Monoclinic Al2SnGeSe3S from first principles

Al2SnGeSe3S was derived from AlSnS2 (I4/mcm) by replacing 75% of the S by Se in an ordered pattern, then replacing 50% of the Sn by Ge in an ordered pattern.

Structure relaxed by r2SCAN in our DFT code. Relaxed separately: the hybrid HSE06 (our DFT code) and PBEsol (our DFT code).

Computing times, on virtual CPUs of a shared AMD EPYC server
Method | k-points | One run
r2SCAN (our DFT code) | 7×7×7 | 2.7 min on 1 CPU
PBEsol (our DFT code) | 7×7×7 | 1.8 min on 1 CPU
OFR2 (VASP) | 7×7×7 | not given
LAK (VASP) | 7×7×7 | not given
HISS (our DFT code) | 6×6×6 | 1.7 min on 6 CPUs
HSE06 (our DFT code) | 6×6×6 | 2 min on 6 CPUs
One run is the wall time to compute the 8-atom cell from scratch, at fixed geometry with those k-points, plus any analysis of its bands, orbitals and charges, which differs between methods.

The formation energy's elemental references include the S8 molecule. HSE06 tends to make a metal's bands too wide and its moments too large, so a GGA is often nearer to measurement. The density of states is a broadened average over interpolated bands, and can be 20% or more from the value at the Fermi level itself.

data_Al2SnGeSe3S
_symmetry_space_group_name_H-M 'Cm'
_symmetry_Int_Tables_number 8
_cell_length_a 11.064
_cell_length_b 6.167
_cell_length_c 7.901
_cell_angle_alpha 90
_cell_angle_beta 133.95
_cell_angle_gamma 90
loop_
_atom_site_label
_atom_site_fract_x
_atom_site_fract_y
_atom_site_fract_z
Al1 0.4963 0.2459 0.4938
S1 0.356 0 0.1983
Se1 0.6543 0 0.8255
Se2 0.1668 0 0.5055
Se3 0.8206 0 0.4723
Ge1 0.5032 0 0.007
Sn1 0.0065 0 0.0039

Property | Method and value
Formation energy (eV/atom) | r2SCAN gives −0.640, HSE06 gives −0.627, PBEsol gives −0.570
Volume per atom (Å³) | r2SCAN gives 24.26, HSE06 gives 24.22, PBEsol gives 23.20
Density of states within 0.4 eV of E_F (states/eV per atom) | r2SCAN gives 0.27, HSE06 gives 0.23, PBEsol gives 0.27

It has no band gap in r2SCAN, and the states at the Fermi level are mainly Ge p and Sn p. It has none in HISS or HSE06 either. LAK in the program VASP disagrees on the volume per atom, giving 26.92 Å³.

At 0 K, r2SCAN finds no imaginary vibration at the zone centre, though the machine-learned potential PET-MAD-S 1.6 finds a vibration that is very soft or unstable.